Computed properties of GaAsP2Te6 (P21)

GaAsP2Te6 was derived from GaAsP2Se6 (P21; itself made from SnPSe3 by substitution) by replacing Se by Te.

Method
Structure relaxed by rev-vdW-DF2 in the program VASP. Also run on that structure: the hybrid HSE06@PBE (GPAW) and SCAN (GPAW).

Computing times, on virtual CPUs of a shared server
Method | k-points | One run
rev-vdW-DF2 (VASP) | 3×3×2 | not given
SCAN (GPAW) | 3×3×2 | 5.1 min on 8 CPUs
HSE06@PBE (GPAW) | 2×2×1 | 1.7 min on 4 CPUs
One run is the wall time to compute the 20-atom cell from scratch, at fixed geometry with those k-points, plus any analysis of its bands, orbitals and charges, which differs between methods.

The HSE06@PBE k-mesh misses a band edge, which was reached by a step of 0.18 eV along the rev-vdW-DF2 bands. Spin-orbit coupling is left out of the properties listed below, though the crystal holds Te. The formation energy's elemental references include orthorhombic P.

Structure
The crystal is monoclinic, P21 (No. 4), with a = 7.469 Å, b = 7.417 Å, c = 10.518 Å, β = 90.2°. Its sites are P 2a (0.699, 0.115, 0.3023), 2a (0.178, 0.394, 0.8124); Ga 2a (0.290, 0.828, 0.0539); As 2a (0.222, 0.153, 0.3941); Te 2a (0.089, 0.451, 0.0449), 2a (0.608, 0.015, 0.5182), 2a (0.069, 0.867, 0.6737), 2a (0.395, 0.137, 0.7992), 2a (0.404, 0.233, 0.1751), 2a (0.103, 0.807, 0.3131). Ga has 7 Te at 3.07 to 3.62 Å.

Stability
In rev-vdW-DF2 it is unstable against its elements.

Properties
Band gap (eV): rev-vdW-DF2 gives 0.18, HSE06@PBE gives 0.55, SCAN gives 0.26
Formation energy (eV/atom): rev-vdW-DF2 gives 0.103
Volume per atom (Å³): rev-vdW-DF2 gives 29.13